Relaxed structures: Li3In2

In Li3In2, every Li atom was replaced by Mg or Zn. Each began in the structure of Li3In2, and the atoms and the lattice relaxed within its symmetry.

Li3In2 (R-3m), relaxed in PBE (SIESTA):
{"group": "R-3m", "cell": {"a": 4.779, "c": 14.696}, "sites": [["In", "6c", 0, 0, 0.2086], ["Li", "3a", 0, 0, 0], ["Li", "6c", 0, 0, 0.4032]]}

Mg3In2 (R-3m), unstable to distortion according to a learned potential, relaxed in PBE (SIESTA):
{"group": "R-3m", "cell": {"a": 5.189, "c": 15.635}, "sites": [["In", "6c", 0, 0, 0.2049], ["Mg", "3a", 0, 0, 0], ["Mg", "6c", 0, 0, 0.399]]}

Zn3In2 (R-3m), relaxed in PBEsol (our DFT code):
{"group": "R-3m", "cell": {"a": 4.185, "c": 19.742}, "sites": [["In", "6c", 0, 0, 0.2156], ["Zn", "3a", 0, 0, 0], ["Zn", "6c", 0, 0, 0.3692]]}

Zn3In2 (R-3m), relaxed in PBE (SIESTA):
{"group": "R-3m", "cell": {"a": 4.291, "c": 20.047}, "sites": [["In", "6c", 0, 0, 0.2159], ["Zn", "3a", 0, 0, 0], ["Zn", "6c", 0, 0, 0.3659]]}

Zn3In2 (R-3m), held on the lattice of Li3In2, relaxed in PBEsol (our DFT code):
{"group": "R-3m", "cell": {"a": 4.696, "c": 14.468}, "sites": [["In", "6c", 0, 0, 0.2161], ["Zn", "3a", 0, 0, 0], ["Zn", "6c", 0, 0, 0.4071]]}

Zn3In2 (R-3m), held on the lattice of Li3In2, relaxed in PBE (SIESTA):
{"group": "R-3m", "cell": {"a": 4.779, "c": 14.697}, "sites": [["In", "6c", 0, 0, 0.2135], ["Zn", "3a", 0, 0, 0], ["Zn", "6c", 0, 0, 0.4048]]}
